Relaxed structures from a DFT study of interstitial Si in GeO2 (P3121)

They can include metastable forms and reference structures, such as a clean host or a free molecule. Learned potentials proposed many of the starting structures, and made any amorphous part.

A periodic cell (Ge24O48Si, charge +2), relaxed in r2SCAN:
73
Lattice="-4.9875 -8.6387 0 -9.9751 0 0 0 0 -11.3487" pbc="T T T"
Ge -8.528 -6.393 -11.32
O -12.244 -8.279 -11.178
O -9.064 -4.753 -10.894
O -4.264 -4.909 -10.808
O -1.783 -0.341 -10.754
O -11.346 -3.045 -9.985
O -6.907 -1.691 -9.988
O -8.799 -7.356 -9.85
O -13.434 -6.844 -9.647
Ge -10.157 -4.262 -9.606
Ge -12.635 -8.59 -9.421
Si -4.403 -5.437 -9.278
Ge -2.823 -0.096 -9.345
Ge -6.855 -3.389 -9.186
O -3.76 -1.566 -9.023
O -11.078 -5.53 -8.861
O -5.849 -6.019 -8.83
O -9.086 -0.712 -8.691
O -8.887 -3.518 -8.532
O -11.448 -8.267 -8.167
O -3.955 -4.331 -8.18
O -6.858 -8.472 -7.872
Ge -3.471 -2.699 -7.702
Ge -10.924 -6.705 -7.553
Ge -8.821 -2.008 -7.532
Ge -6.031 -7.01 -7.356
O -7.057 -2.395 -7.287
O -1.814 -2.746 -7.101
O -9.269 -6.96 -7.041
O -4.354 -7.208 -6.848
O -4.409 -2.102 -6.32
O -11.844 -6.067 -6.195
O -6.833 -6.038 -6.126
O -9.508 -1.774 -5.97
Ge -6.068 -2.099 -5.776
Ge -8.505 -6.267 -5.608
Ge -1.255 -2.014 -5.583
Ge -13.447 -6.381 -5.546
O -9.206 -4.682 -5.272
O -6.648 -0.55 -5.167
O -4.111 -4.813 -5.073
O -1.868 -0.435 -5.143
O -6.397 -3.266 -4.503
O -8.735 -7.259 -4.172
O -11.39 -3.116 -4.225
O -13.55 -7.394 -4.114
Ge -10.27 -4.431 -3.884
Ge -5.277 -4.447 -3.798
Ge -7.649 -0.2 -3.744
Ge -2.802 -0.026 -3.69
O -11.154 -5.908 -3.502
O -6.199 -5.856 -3.282
O -8.852 -1.401 -3.315
O -3.94 -1.32 -3.326
O -9.354 -4.083 -2.404
O -11.595 -8.461 -2.298
O -6.73 -8.406 -2.302
O -4.533 -3.88 -2.301
Ge -10.968 -6.781 -1.993
Ge -8.808 -2.49 -1.924
Ge -6.034 -6.849 -1.829
Ge -3.912 -2.299 -1.849
O -9.368 -7.107 -1.353
O -7.127 -2.5 -1.381
O -4.378 -7.193 -1.306
O -2.269 -2.601 -1.311
O -11.834 -5.8 -0.784
O -9.616 -1.802 -0.52
O -4.745 -1.41 -0.543
O -6.861 -6.137 -0.443
Ge -6.483 -1.188 -0.403
Ge -13.362 -6.353 -0.13
Ge -1.319 -1.919 -0.014

A periodic cell (Ge24O48Si, charge +4), relaxed in r2SCAN:
73
Lattice="-4.9875 -8.6387 0 -9.9751 0 0 0 0 -11.3487" pbc="T T T"
Ge -8.66 -6.367 -11.316
O -9.277 -4.795 -10.852
O -1.767 -0.45 -10.898
O -6.879 -0.124 -10.922
O -4.238 -4.796 -10.5
O -11.339 -3.043 -9.995
Ge -4.52 -3.014 -9.987
O -8.812 -7.456 -9.889
O -6.256 -2.715 -9.941
O -13.644 -6.964 -9.801
Ge -10.244 -4.33 -9.463
Ge -2.726 -0.114 -9.481
Ge -12.702 -8.527 -9.367
O -6.094 -5.875 -8.984
O -3.671 -1.659 -8.983
O -8.803 -1.192 -8.976
O -11.31 -5.624 -8.898
Si -4.479 -5.635 -8.924
O -4.175 -3.992 -8.345
O -9.215 -3.891 -8.108
O -6.781 -8.471 -7.996
O -11.668 -8.229 -7.998
Ge -8.605 -2.332 -7.598
Ge -6.315 -6.845 -7.51
Ge -10.957 -6.679 -7.52
O -4.403 -6.502 -7.352
Ge -3.528 -2.584 -7.328
O -9.288 -6.919 -7.051
O -6.934 -2.578 -7.109
O -1.86 -2.793 -6.979
O -11.844 -5.965 -6.164
O -9.428 -1.595 -6.213
O -4.468 -1.776 -6.139
O -6.871 -6.133 -6.04
Ge -13.506 -6.184 -5.696
Ge -6.174 -1.973 -5.642
Ge -11.03 -1.949 -5.596
Ge -8.586 -6.271 -5.549
O -9.198 -4.674 -5.183
O -4.219 -4.644 -5.202
O -1.894 -0.453 -5.203
O -6.674 -0.368 -5.145
O -13.895 -7.41 -4.52
O -6.339 -3.066 -4.269
O -8.83 -7.34 -4.176
O -11.266 -2.991 -4.199
Ge -7.819 -0.011 -3.851
Ge -10.238 -4.359 -3.787
Ge -5.281 -4.379 -3.779
Ge -2.817 -0.069 -3.743
O -11.264 -5.727 -3.375
O -8.884 -1.348 -3.414
O -6.293 -5.734 -3.309
O -3.935 -1.324 -3.155
O -6.734 -8.383 -2.376
O -11.946 -8.234 -2.359
O -9.232 -4.018 -2.372
O -4.283 -4.054 -2.326
Ge -11.089 -6.75 -1.956
Ge -8.655 -2.404 -2.026
Ge -6.206 -6.781 -1.893
Ge -3.6 -2.491 -1.904
O -6.937 -2.487 -1.545
O -1.961 -2.733 -1.367
O -9.505 -7.148 -1.315
O -4.52 -7.015 -1.341
O -11.908 -5.889 -0.595
O -6.996 -6.113 -0.474
O -9.365 -1.755 -0.527
O -4.489 -2.053 -0.29
Ge -3.574 -6.174 -0.182
Ge -6.393 -1.74 -0.087
Ge -11.029 -1.992 -0.042

A periodic cell (Ge24O48Si), relaxed in r2SCAN:
73
Lattice="-4.9875 -8.6387 0 -9.9751 0 0 0 0 -11.3487" pbc="T T T"
Ge -4.488 -6.613 -11.116
O -1.86 -0.169 -11.03
O -8.772 -4.383 -10.932
O -6.508 -0.428 -10.681
O -5.901 -3.312 -10.328
Si -11.906 -5.345 -10.118
O -14.155 -8.066 -10.033
O -8.702 -7.082 -9.974
O -3.15 -4.292 -9.968
O -10.859 -2.489 -9.893
Ge -10.035 -4.068 -9.687
Ge -7.798 -8.547 -9.551
Ge -4.87 -4.386 -9.423
Ge -7.777 -0.31 -9.448
O -8.326 -1.963 -9.145
O -11.95 -6.554 -9.044
O -6.044 -5.69 -9.04
O -3.831 -1.255 -9.031
O -6.782 -8.254 -8.133
O -9.349 -4.125 -8.032
O -4.559 -3.752 -7.799
O -7.07 -0.105 -7.792
Ge -6.186 -6.69 -7.589
Ge -8.545 -2.622 -7.528
Ge -3.717 -2.235 -7.544
Ge -11.434 -7.135 -7.429
O -9.694 -7.043 -7.194
O -2.068 -2.639 -7.079
O -4.572 -6.884 -6.922
O -7.002 -2.863 -6.739
O -9.476 -1.644 -6.381
O -7.199 -5.976 -6.342
O -12.046 -6.069 -6.168
O -4.537 -1.428 -6.197
Ge -8.852 -6.282 -5.832
Ge -1.128 -1.905 -5.784
Ge -3.732 -6.13 -5.572
Ge -6.152 -1.832 -5.593
O -1.786 -0.319 -5.363
O -9.441 -4.731 -5.243
O -4.171 -4.51 -5.071
O -6.724 -0.212 -5.137
O -8.951 -7.354 -4.42
O -11.216 -2.847 -4.286
O -13.821 -7.184 -4.157
O -6.211 -2.799 -4.111
Ge -2.88 -0.036 -4.01
Ge -10.264 -4.232 -3.762
Ge -12.706 -8.475 -3.712
Ge -5.206 -4.165 -3.672
O -6.227 -5.586 -3.41
O -3.733 -1.467 -3.446
O -8.679 -1.265 -3.389
O -11.386 -5.419 -3.082
O -6.908 -8.273 -2.586
O -9.116 -3.869 -2.47
O -11.694 -8.102 -2.308
O -4.225 -3.899 -2.222
Ge -6.078 -6.802 -2.147
Ge -8.49 -2.298 -1.968
Ge -3.478 -2.318 -1.914
Ge -11.123 -6.54 -1.737
O -4.527 -7.278 -1.469
O -6.829 -2.507 -1.454
O -9.418 -6.681 -1.357
O -1.824 -2.575 -1.354
O -6.766 -6.081 -0.652
O -9.312 -1.481 -0.647
O -4.316 -1.483 -0.61
O -12.026 -6.046 -0.269
Ge -0.985 -1.649 -0.075
Ge -8.412 -6.048 -0.042
Ge -5.928 -1.929 -0.049

A periodic cell (Ge24O48Si, charge +1, atomic moments summing to 0.9 μB), relaxed in r2SCAN:
73
Lattice="-4.9875 -8.6387 0 -9.9751 0 0 0 0 -11.3487" pbc="T T T"
Ge -5.056 -7.089 -10.853
O -9.093 -4.42 -10.923
O -1.639 -0.057 -10.945
O -6.53 -0.444 -10.697
O -3.675 -5.163 -10.295
O -5.935 -3.263 -10.265
Si -12.077 -5.649 -10.17
O -8.731 -7.083 -10.058
O -11.075 -2.539 -9.922
O -14.127 -8.094 -9.73
Ge -7.804 -8.485 -9.56
Ge -10.33 -4.142 -9.626
Ge -7.683 -0.371 -9.362
Ge -4.967 -4.349 -9.343
O -11.891 -6.797 -9.051
O -8.386 -1.979 -9.144
O -3.786 -1.243 -9.103
O -6.07 -5.685 -8.972
O -6.85 -8.208 -8.102
O -9.496 -4.149 -8.038
O -4.169 -3.787 -7.913
O -6.896 -0.247 -7.735
Ge -8.597 -2.696 -7.553
Ge -3.603 -2.147 -7.57
Ge -6.195 -6.695 -7.5
Ge -11.366 -7.231 -7.369
O -9.635 -7.043 -7.157
O -1.96 -2.467 -7.082
O -4.581 -6.931 -6.874
O -6.983 -2.934 -6.862
O -7.19 -5.888 -6.314
O -9.383 -1.678 -6.323
O -4.546 -1.439 -6.274
O -12.037 -6.096 -6.206
Ge -8.841 -6.215 -5.802
Ge -6.194 -1.813 -5.74
Ge -1.054 -1.81 -5.723
Ge -3.704 -6.141 -5.561
O -9.44 -4.657 -5.254
O -1.69 -0.211 -5.305
O -4.176 -4.499 -5.165
O -6.741 -0.196 -5.214
O -8.895 -7.265 -4.382
O -11.228 -2.797 -4.266
O -6.191 -2.715 -4.207
O -13.77 -7.14 -4.104
Ge -7.763 -8.533 -3.943
Ge -12.672 -8.482 -3.754
Ge -10.26 -4.182 -3.762
Ge -5.179 -4.071 -3.769
O -6.19 -5.481 -3.417
O -3.7 -1.296 -3.426
O -8.683 -1.232 -3.372
O -11.355 -5.417 -3.13
O -6.784 -8.134 -2.534
O -9.126 -3.831 -2.45
O -11.641 -8.145 -2.361
O -4.186 -3.812 -2.328
Ge -6.045 -6.61 -2.096
Ge -8.482 -2.266 -1.959
Ge -3.471 -2.242 -1.962
Ge -11.03 -6.584 -1.844
O -9.308 -6.725 -1.507
O -6.821 -2.526 -1.452
O -1.81 -2.468 -1.411
O -4.551 -7.082 -1.25
O -6.828 -5.9 -0.624
O -4.282 -1.518 -0.568
O -9.291 -1.448 -0.61
O -11.746 -6.141 -0.3
Ge -8.521 -5.994 -0.106
Ge -5.921 -1.926 -0.061
Ge -0.967 -1.67 -0.08

A periodic cell (Ge24O48Si, charge +3, atomic moments summing to 0.8 μB), relaxed in r2SCAN:
73
Lattice="-4.9875 -8.6387 0 -9.9751 0 0 0 0 -11.3487" pbc="T T T"
Ge -8.753 -6.443 -11.321
O -6.965 -0.085 -10.906
O -4.4 -4.577 -10.787
O -1.838 -0.336 -10.845
O -9.103 -4.743 -10.737
O -11.324 -2.966 -9.96
O -6.567 -2.694 -9.881
O -8.852 -7.36 -9.822
O -13.626 -6.764 -9.689
Ge -7.308 -4.284 -9.673
Ge -12.775 -8.286 -9.397
Ge -10.257 -4.207 -9.416
Ge -2.809 -0.078 -9.385
Si -4.294 -5.309 -9.326
O -3.756 -1.485 -8.937
O -8.856 -0.957 -8.857
O -11.122 -5.581 -8.849
O -5.891 -5.577 -8.797
O -8.802 -3.699 -8.429
O -3.71 -4.305 -8.212
O -11.603 -8.21 -8.077
O -6.723 -8.29 -8.043
Ge -3.411 -2.654 -7.659
Ge -8.454 -2.084 -7.56
Ge -10.94 -6.704 -7.48
Ge -6.062 -6.812 -7.406
O -1.706 -2.704 -7.178
O -6.836 -2.587 -7.105
O -4.363 -6.997 -7.01
O -9.259 -6.904 -7.041
O -4.247 -2.11 -6.194
O -11.827 -6.029 -6.12
O -6.852 -5.988 -6.083
O -9.339 -1.72 -6.103
Ge -5.926 -2.062 -5.677
Ge -11.034 -1.998 -5.685
Ge -13.464 -6.368 -5.59
Ge -8.524 -6.269 -5.56
O -6.556 -0.492 -5.165
O -1.768 -0.446 -5.221
O -9.177 -4.696 -5.147
O -4.138 -4.834 -5.005
O -13.708 -7.497 -4.275
O -11.292 -3.033 -4.283
O -8.761 -7.38 -4.217
O -6.198 -3.07 -4.235
Ge -5.307 -4.487 -3.758
Ge -10.282 -4.391 -3.801
Ge -7.681 -0.205 -3.823
Ge -2.786 -0.141 -3.817
O -11.296 -5.791 -3.445
O -8.781 -1.504 -3.382
O -3.889 -1.451 -3.343
O -6.453 -5.704 -3.243
O -11.796 -8.389 -2.345
O -6.823 -8.434 -2.348
O -9.394 -4.053 -2.302
O -4.325 -4.058 -2.175
Ge -11.225 -6.771 -1.982
Ge -6.283 -6.833 -1.884
Ge -8.709 -2.478 -1.921
Ge -3.801 -2.292 -1.81
O -4.574 -6.824 -1.435
O -9.614 -7.061 -1.336
O -2.174 -2.68 -1.287
O -7.056 -2.647 -1.32
Ge -3.784 -5.366 -0.883
O -12.061 -5.751 -0.77
O -7.086 -6.14 -0.46
O -9.527 -1.736 -0.531
O -4.665 -1.558 -0.476
Ge -1.218 -1.888 -0.029
Ge -6.366 -1.689 -0.004

A periodic cell (Ge24O48Si, charge +4), relaxed in r2SCAN:
73
Lattice="-4.9875 -8.6387 0 -9.9751 0 0 0 0 -11.3487" pbc="T T T"
Ge -3.701 -6.212 -11.283
O -9.305 -4.571 -10.906
O -4.181 -4.563 -10.895
O -7.174 -0.486 -10.856
O -1.772 -0.322 -10.856
O -8.763 -7.082 -9.902
O -11.303 -2.91 -9.868
O -6.265 -2.874 -9.89
O -13.956 -7.204 -9.808
Ge -7.869 -8.531 -9.581
Ge -10.286 -4.287 -9.461
Ge -5.061 -4.081 -9.453
Ge -12.933 -8.56 -9.398
O -6.093 -5.445 -8.959
O -3.896 -1.155 -8.96
O -11.316 -5.592 -8.909
O -9.138 -1.054 -8.424
O -11.789 -8.312 -8.099
O -6.747 -8.087 -8.111
O -9.184 -3.944 -8.075
O -3.98 -3.787 -8.079
Ge -11.125 -6.754 -7.606
Ge -6.181 -6.426 -7.571
Ge -3.416 -2.187 -7.601
Ge -8.474 -2.502 -7.463
O -1.674 -1.992 -7.257
O -9.462 -7.031 -7.111
O -6.8 -2.599 -7.083
Ge -0.614 -0.574 -7.14
O -4.805 -7.422 -6.818
O -12.062 -6.2 -6.207
O -7.054 -5.847 -6.198
O -4.245 -1.682 -6.125
O -9.399 -1.642 -6.038
Ge -8.68 -6.335 -5.697
Ge -5.905 -1.973 -5.654
Ge -13.646 -6.507 -5.574
O -4.416 -4.96 -5.279
O -9.412 -4.84 -5.157
O -6.682 -0.467 -5.147
O -1.267 -0.506 -4.918
Si -10.18 -1.711 -4.542
O -8.698 -7.507 -4.4
O -6.278 -3.075 -4.338
O -13.81 -7.58 -4.202
O -10.997 -2.99 -4.084
Ge -5.325 -4.465 -3.819
Ge -10.303 -4.58 -3.667
Ge -7.632 -0.138 -3.72
Ge -2.675 -0.095 -3.736
O -8.913 -1.509 -3.415
O -3.719 -1.451 -3.381
O -6.345 -5.809 -3.341
O -11.429 -5.837 -3.214
O -4.325 -4.037 -2.433
O -6.714 -8.368 -2.305
O -9.196 -4.216 -2.329
O -11.774 -8.472 -2.234
Ge -6.135 -6.75 -1.856
Ge -3.756 -2.454 -1.914
Ge -11.196 -6.851 -1.756
Ge -8.742 -2.628 -1.779
O -9.486 -6.988 -1.37
O -7.044 -2.649 -1.425
O -4.465 -6.943 -1.341
O -2.111 -2.721 -1.338
O -9.601 -1.712 -0.581
O -4.608 -1.619 -0.594
O -6.971 -5.97 -0.515
O -11.957 -6.18 -0.329
Ge -8.655 -6.134 -0.066
Ge -1.284 -1.95 -0.004
Ge -6.247 -1.905 -0.019

A periodic cell (Ge24O48Si, charge +3, atomic moments summing to 0.9 μB), relaxed in r2SCAN:
73
Lattice="-4.9875 -8.6387 0 -9.9751 0 0 0 0 -11.3487" pbc="T T T"
Ge -8.695 -6.15 -11.332
Ge -1.331 -1.938 -11.306
Ge -6.4 -1.788 -11.239
O -4.334 -4.499 -11.002
O -9.355 -4.575 -10.912
O -1.948 -0.342 -10.929
O -6.855 -0.157 -10.812
O -8.812 -7.153 -9.885
O -13.88 -7.119 -9.851
O -6.555 -2.929 -9.88
O -11.356 -2.913 -9.844
Ge -7.759 -8.484 -9.438
Ge -10.269 -4.245 -9.432
Ge -5.375 -4.117 -9.381
Ge -12.801 -8.444 -9.347
O -6.233 -5.574 -8.993
O -8.765 -1.242 -8.996
O -11.274 -5.596 -8.921
O -3.824 -1.144 -8.88
O -4.147 -3.826 -8.182
O -6.579 -8.198 -8.139
O -9.174 -3.912 -8.091
O -11.804 -8.148 -7.939
Ge -8.463 -2.369 -7.666
Ge -5.973 -6.638 -7.595
Ge -3.544 -2.273 -7.572
Ge -11.033 -6.619 -7.507
O -9.359 -6.998 -7.107
O -4.289 -6.637 -7.074
O -6.794 -2.614 -7.148
O -1.88 -2.604 -7.089
O -9.232 -1.702 -6.206
O -6.8 -6.082 -6.136
O -11.782 -5.886 -6.058
O -4.363 -1.783 -6.087
Ge -10.912 -1.864 -5.81
Ge -8.469 -6.429 -5.702
Ge -6.07 -1.936 -5.682
Ge -13.453 -6.155 -5.589
O -9.03 -4.824 -5.207
O -1.564 -0.359 -5.189
O -6.657 -0.376 -5.137
O -4.009 -4.584 -4.737
O -11.079 -3.079 -4.414
O -8.76 -7.499 -4.317
O -13.752 -7.293 -4.292
O -6.387 -3.044 -4.307
Ge -10.023 -4.473 -3.844
Ge -2.702 -0.176 -3.841
Ge -7.756 -0.018 -3.804
Ge -5.505 -4.399 -3.693
O -3.502 -1.72 -3.499
Ge -2.785 -3.354 -3.421
O -8.845 -1.332 -3.377
O -6.442 -5.786 -3.281
O -11.318 -5.544 -3.265
O -11.811 -8.242 -2.355
O -9.196 -3.981 -2.389
O -6.826 -8.429 -2.347
O -4.432 -3.914 -2.256
Ge -11.178 -6.684 -1.872
Ge -8.743 -2.342 -1.938
Ge -6.272 -6.849 -1.842
O -9.512 -6.879 -1.377
O -4.564 -6.927 -1.397
O -7.11 -2.501 -1.323
O -2.412 -2.929 -1.067
Si -3.985 -3.257 -0.799
O -9.751 -1.65 -0.681
O -12.081 -5.896 -0.558
O -7.011 -5.998 -0.495
O -4.682 -1.92 -0.298
Ge -3.725 -6.271 -0.016

A periodic cell (Ge24O48Si), relaxed in r2SCAN:
73
Lattice="-4.9875 -8.6387 0 -9.9751 0 0 0 0 -11.3487" pbc="T T T"
O -11.77 -3.818 -11.323
Ge -6.152 -1.927 -11.277
Ge -3.999 -6.354 -11.099
O -9.595 -5.257 -10.945
O -6.923 -0.4 -10.899
O -12.22 -6.376 -10.82
O -4.51 -4.709 -10.778
O -1.642 -0.73 -10.752
O -8.722 -7.617 -10.043
O -14.297 -7.607 -9.903
O -6.338 -2.884 -9.795
Ge -12.831 -8.545 -9.464
Ge -2.669 -0.221 -9.432
Ge -5.376 -4.266 -9.308
O -6.381 -5.648 -8.894
Ge -10.537 -3.436 -8.886
O -3.728 -1.526 -8.919
O -11.282 -5.098 -8.791
O -8.664 -1.281 -8.763
O -11.707 -7.946 -8.256
O -6.707 -8.362 -8.033
O -4.272 -4.023 -7.937
O -9.091 -3.815 -7.839
Ge -11.086 -6.415 -7.653
Ge -6.062 -6.787 -7.58
Ge -3.573 -2.483 -7.453
Ge -8.37 -2.289 -7.36
O -9.424 -6.79 -7.177
O -4.376 -6.953 -7.103
O -1.823 -2.637 -7.092
O -6.68 -2.462 -6.949
O -6.831 -6.1 -6.153
O -11.918 -5.906 -6.174
O -4.227 -1.682 -6.029
O -9.307 -1.564 -6.03
Ge -8.544 -6.172 -5.783
Ge -3.595 -6.227 -5.689
Ge -10.993 -1.874 -5.657
Ge -5.913 -1.78 -5.508
O -4.253 -4.663 -5.188
O -8.993 -4.556 -5.239
O -1.773 -0.367 -5.208
O -6.631 -0.233 -5.11
O -8.779 -7.236 -4.401
O -11.25 -3.031 -4.367
O -13.773 -7.274 -4.277
O -6.213 -2.873 -4.165
Ge -10.139 -4.318 -3.927
Ge -7.782 -8.555 -3.831
Ge -5.197 -4.253 -3.76
Ge -12.672 -8.534 -3.716
O -11.055 -5.772 -3.604
O -4.019 -1.108 -3.351
O -6.32 -5.497 -3.247
O -8.679 -1.277 -3.232
O -6.639 -8.187 -2.534
O -9.255 -3.953 -2.433
O -4.147 -3.849 -2.402
O -11.729 -8.115 -2.304
Ge -10.87 -6.578 -2.02
Ge -6.068 -6.65 -1.95
Ge -3.725 -2.19 -1.98
Ge -8.524 -2.432 -1.916
O -1.979 -2.06 -1.853
O -9.197 -7.219 -1.63
O -4.387 -6.808 -1.411
O -6.89 -2.725 -1.332
O -9.426 -1.962 -0.469
O -4.475 -1.692 -0.451
O -6.867 -6.153 -0.437
Ge -11.16 -2.164 -0.29
Ge -8.538 -6.601 -0.111
Si -11.16 -5.305 -0.051

A periodic cell (Ge24O48Si), relaxed in r2SCAN:
73
Lattice="-4.9875 -8.6387 0 -9.9751 0 0 0 0 -11.3487" pbc="T T T"
Ge -8.657 -6.188 -11.346
Ge -1.201 -1.77 -11.327
O -9.342 -4.61 -10.969
O -3.948 -4.349 -11.015
O -6.877 -0.319 -10.891
O -1.733 -0.179 -10.826
O -6.299 -3.043 -10.04
O -8.835 -7.16 -9.898
O -13.762 -7.039 -9.949
O -11.25 -2.798 -9.892
Ge -10.242 -4.176 -9.509
Ge -4.984 -4.121 -9.497
Ge -12.699 -8.516 -9.422
Ge -7.729 -8.452 -9.37
O -3.798 -1.303 -9.326
O -11.31 -5.468 -8.963
O -6.263 -7.192 -8.81
Si -4.939 -6.344 -8.811
O -8.85 -1.062 -8.804
O -9.104 -3.857 -8.2
O -11.645 -8.085 -8.105
O -4.175 -3.559 -8.058
Ge -3.453 -1.95 -7.675
Ge -11.006 -6.518 -7.577
Ge -8.557 -2.32 -7.553
O -2.575 -0.19 -7.587
O -4.072 -6.437 -7.442
O -6.856 -2.515 -7.182
O -9.344 -6.778 -7.148
O -1.925 -2.725 -7.049
Ge -6.03 -8.047 -6.74
O -4.374 -1.524 -6.181
O -6.778 -6.465 -6.076
O -11.755 -5.903 -6.094
O -9.364 -1.926 -6.035
Ge -13.474 -6.079 -5.784
Ge -8.468 -6.359 -5.675
Ge -6.016 -1.895 -5.748
Ge -11.07 -2.175 -5.62
O -6.783 -0.373 -5.27
O -4.242 -4.613 -5.2
O -9.028 -4.772 -5.123
O -1.687 -0.587 -5.013
O -13.81 -7.299 -4.534
O -8.851 -7.458 -4.319
O -6.283 -2.959 -4.348
O -11.277 -3.207 -4.228
Ge -12.81 -8.635 -3.912
Ge -10.126 -4.456 -3.781
Ge -5.288 -4.305 -3.811
Ge -2.809 -0.087 -3.724
O -11.203 -5.771 -3.33
O -6.345 -5.626 -3.309
O -3.825 -1.44 -3.296
O -8.904 -1.266 -3.333
O -11.831 -8.317 -2.455
O -4.299 -4.007 -2.362
O -9.215 -3.95 -2.362
O -6.781 -8.249 -2.349
Ge -11.047 -6.836 -1.948
Ge -6.19 -6.659 -1.883
Ge -8.694 -2.324 -1.924
Ge -3.689 -2.432 -1.84
O -9.384 -7.001 -1.405
O -4.494 -6.856 -1.384
O -7.021 -2.557 -1.433
O -2.015 -2.574 -1.329
O -4.574 -1.56 -0.599
O -11.847 -6.104 -0.538
O -6.966 -5.936 -0.47
O -9.501 -1.617 -0.523
Ge -3.566 -5.975 -0.189
Ge -6.195 -1.893 -0.026

A periodic cell (Ge24O48Si, charge +3, atomic moments summing to 0.9 μB), relaxed in r2SCAN:
73
Lattice="-4.9875 -8.6387 0 -9.9751 0 0 0 0 -11.3487" pbc="T T T"
Ge -3.727 -6.236 -11.268
Ge -1.266 -1.921 -11.333
O -9.329 -4.566 -10.917
O -4.22 -4.59 -10.878
O -7.092 -0.391 -10.845
O -1.791 -0.31 -10.838
O -8.89 -7.132 -9.983
O -11.273 -2.887 -9.855
O -6.316 -2.846 -9.916
O -13.964 -7.25 -9.818
Ge -7.911 -8.503 -9.576
Ge -10.279 -4.284 -9.451
Ge -5.169 -4.106 -9.478
Ge -12.901 -8.57 -9.359
O -6.262 -5.416 -9.004
O -3.911 -1.166 -8.963
O -11.334 -5.574 -8.906
O -9.016 -1.17 -8.503
O -6.792 -8.035 -8.165
O -11.768 -8.263 -8.06
O -9.161 -4.002 -8.075
O -4.111 -3.824 -8.083
Ge -11.095 -6.706 -7.574
Ge -6.104 -6.419 -7.613
Ge -3.503 -2.238 -7.61
Ge -8.434 -2.56 -7.456
O -1.767 -2.149 -7.262
Ge -0.711 -0.708 -7.193
O -9.411 -6.986 -7.146
O -6.76 -2.678 -7.059
O -4.549 -7.037 -7.008
O -6.959 -5.904 -6.183
O -11.923 -6.108 -6.126
O -4.28 -1.682 -6.122
O -9.376 -1.872 -6.016
Ge -8.589 -6.375 -5.714
Ge -13.586 -6.332 -5.632
Ge -5.926 -1.996 -5.622
O -6.712 -0.479 -5.17
O -9.281 -4.89 -5.091
O -4.262 -4.783 -5.149
O -1.26 -0.602 -4.829
Si -10.174 -1.81 -4.566
O -8.668 -7.596 -4.458
O -13.811 -7.5 -4.312
O -6.286 -3.061 -4.272
O -10.99 -3.077 -4.062
Ge -5.303 -4.436 -3.757
Ge -7.692 -0.084 -3.781
Ge -10.248 -4.633 -3.655
Ge -2.66 -0.16 -3.725
O -8.923 -1.493 -3.417
O -3.729 -1.496 -3.355
O -6.321 -5.808 -3.342
O -11.432 -5.842 -3.225
O -11.846 -8.455 -2.272
O -6.795 -8.352 -2.254
O -9.178 -4.2 -2.299
O -4.382 -4.031 -2.308
Ge -6.166 -6.75 -1.852
Ge -3.751 -2.454 -1.863
Ge -11.243 -6.856 -1.768
Ge -8.734 -2.587 -1.798
O -9.522 -6.957 -1.424
O -7.041 -2.604 -1.419
O -4.499 -6.957 -1.33
O -2.101 -2.715 -1.301
O -9.592 -1.676 -0.588
O -4.595 -1.582 -0.564
O -7.01 -5.954 -0.523
O -11.993 -6.15 -0.353
Ge -8.699 -6.13 -0.093
Ge -6.248 -1.847 -0.022
